Relaxed structures: Cs3Au2I

The I and Au atoms of Cs3Au2I were arranged in different patterns on the sites that they share. All patterns used one cell of 12 atoms with 6 of these sites, and the atoms and the lattice relaxed.

Cs3Au2I (C2/m), Immm order, relaxed in HSE06 (VASP):
{"group": "C2/m", "cell": {"a": 9.315, "b": 16.128, "c": 5.359, "beta": 125.1}, "sites": [["Au", "4h", 0, 0.1653, 0.5], ["Cs", "2a", 0, 0, 0], ["Cs", "4g", 0, 0.3264, 0], ["I", "2d", 0, 0.5, 0.5]]}

Cs3Au2I (started in C2/m), Immm order, relaxed in PBEsol (GPAW):
{"group": "Immm", "cell": {"a": 5.162, "b": 7.369, "c": 15.531}, "sites": [["Au", "4j", 0, 0.5, 0.3364], ["Cs", "2a", 0, 0, 0], ["Cs", "4i", 0, 0, 0.3227], ["I", "2d", 0, 0.5, 0]]}

Cs3Au2I (started in C2/m), Immm order, relaxed in r2SCAN (VASP):
{"group": "Immm", "cell": {"a": 5.266, "b": 7.508, "c": 15.832}, "sites": [["Au", "4j", 0, 0.5, 0.3363], ["Cs", "2a", 0, 0, 0], ["Cs", "4i", 0, 0, 0.3228], ["I", "2d", 0, 0.5, 0]]}

Cs3Au2I (C2/c), relaxed in PBEsol (GPAW):
{"group": "C2/c", "cell": {"a": 8.972, "b": 15.539, "c": 8.962, "beta": 109.38}, "sites": [["Au", "4e", 0, 0.2449, 0.75], ["Au", "4e", 0, 0.416, 0.25], ["Cs", "4d", 0.25, 0.25, 0.5], ["Cs", "8f", 0.2325, 0.4109, 0.9974], ["I", "4e", 0, 0.0779, 0.25]]}

Cs3Au2I (C2/c), relaxed in r2SCAN (VASP):
{"group": "C2/c", "cell": {"a": 9.146, "b": 15.844, "c": 9.138, "beta": 109.39}, "sites": [["Au", "4e", 0, 0.2454, 0.75], ["Au", "4e", 0, 0.4161, 0.25], ["Cs", "4d", 0.25, 0.25, 0.5], ["Cs", "8f", 0.233, 0.411, 0.9979], ["I", "4e", 0, 0.0784, 0.25]]}

Cs3Au2I (C2/m), C2/m order, relaxed in PBEsol (GPAW):
{"group": "C2/m", "cell": {"a": 8.966, "b": 15.518, "c": 8.975, "beta": 109.47}, "sites": [["Au", "2a", 0, 0, 0], ["Au", "2d", 0, 0.5, 0.5], ["Au", "4g", 0, 0.3294, 0], ["Cs", "4i", 0.2347, 0.5, 0.2382], ["Cs", "8j", 0.2482, 0.3387, 0.7611], ["I", "4h", 0, 0.1661, 0.5]]}

Cs3Au2I (C2/m), C2/m order, relaxed in r2SCAN (VASP):
{"group": "C2/m", "cell": {"a": 9.146, "b": 15.832, "c": 9.142, "beta": 109.51}, "sites": [["Au", "2a", 0, 0, 0], ["Au", "2d", 0, 0.5, 0.5], ["Au", "4g", 0, 0.3298, 0], ["Cs", "4i", 0.2349, 0.5, 0.2384], ["Cs", "8j", 0.2483, 0.3386, 0.7611], ["I", "4h", 0, 0.1662, 0.5]]}
